Computed properties of LaRu2Zn2C (P4/mmm)

The starting structure is a calculated one from the Alexandria database (agm004748926).

How was it computed?
r2SCAN: meta-GGA DFT (our DFT code), gave the structure
PBEsol: plane-wave DFT (our DFT code), relaxed for itself

Computing times, on virtual CPUs of a shared AMD EPYC server
Method | k-points | One run
r2SCAN (our DFT code) | 9×9×7 | 42 s on 1 CPU
PBEsol (our DFT code) | 9×9×7 | 28 s on 1 CPU
SCAN (VASP) | 9×9×7 | not given
MS-PBEl (VASP) | 9×9×7 | not given
HSE06 (our DFT code) | 7×7×6 | 61 s on 4 CPUs
HSE12s+SOC (our DFT code) | 7×7×6 | 3.9 min on 12 CPUs
PBEsol+DMFT (w2dynamics) | 12×12×8 | not given
One run is the wall time to compute the 6-atom cell from scratch, at fixed geometry with those k-points, plus any analysis of its bands, orbitals and charges, which differs between methods. DMFT's k-points and times are for primitive cells, which can have fewer atoms, and one run covers its bands and all the iterations of its loop.

The formation energy's elemental references include diamond-cubic C. The plasma energy is the unscreened one, from the bands' slopes on the Fermi surface, which was sampled on a fine grid of its own, and not on the k-mesh. It is not the plasmon's energy, which is shifted by transitions between bands. Among metals that have been measured, Drude fits to optical data mostly come within 10% of such values for simple and noble metals. They are up to about 40% lower for transition metals and their compounds, and lower still for strongly correlated ones. The mean over directions is a root mean square. The product ρλ of resistivity and mean free path follows from the Fermi surface alone, which was sampled on a fine grid of its own, and not on the k-mesh. It assumes one mean free path λ for all electrons, and gives neither ρ nor λ by itself. The smaller it is, the less resistivity a thin film's or wire's surfaces add. As a guide to real films it is rough: among metals that have been measured, fits to resistivity against thickness match it for some, and are larger for most, at times tenfold. The mean over directions is a harmonic one, and can be far from the value in any one direction: here the values in the basal plane and along c differ by a factor of up to 2.1.

Where are the atoms?
The crystal is tetragonal (P4/mmm). Its primitive cell in POSCAR format:
LaRu2Zn2C
1.0
4.1092 0 0
0 4.1092 0
0 0 5.6154
C Zn Ru La
1 2 2 1
Direct
0 0 0.5
0.5 0.5 0.2245
0.5 0.5 0.7755
0 0.5 0.5
0.5 0 0.5
0 0 0

What does the calculation predict?
Method | Formation energy (eV/atom) | Volume per atom (Å³) | Drude plasma energy (mean over directions), in eV | Resistivity times mean free path, ρλ (mean over directions), in 10⁻¹⁶ Ω m²
r2SCAN | −0.347 | 15.80 | 3.86 | 15.2
PBEsol | −0.288 | 15.43 | 3.79 | 15.2

It has no band gap in r2SCAN. It has none in HSE06 or HSE12s+SOC either. Dynamical mean-field theory (PBEsol+DMFT in w2dynamics; U = 4.7 eV and J = 0.62 eV on Ru d; no 4f states) describes the paramagnet at 600 K. Such results depend on U and J. The paramagnet is a Fermi liquid. It has a mass enhancement of 1.1 and no large unscreened d moment.

What is known of its stability?
At 0 K, PBEsol finds an imaginary vibration in a supercell of 648 atoms, which may only come from too few k-points.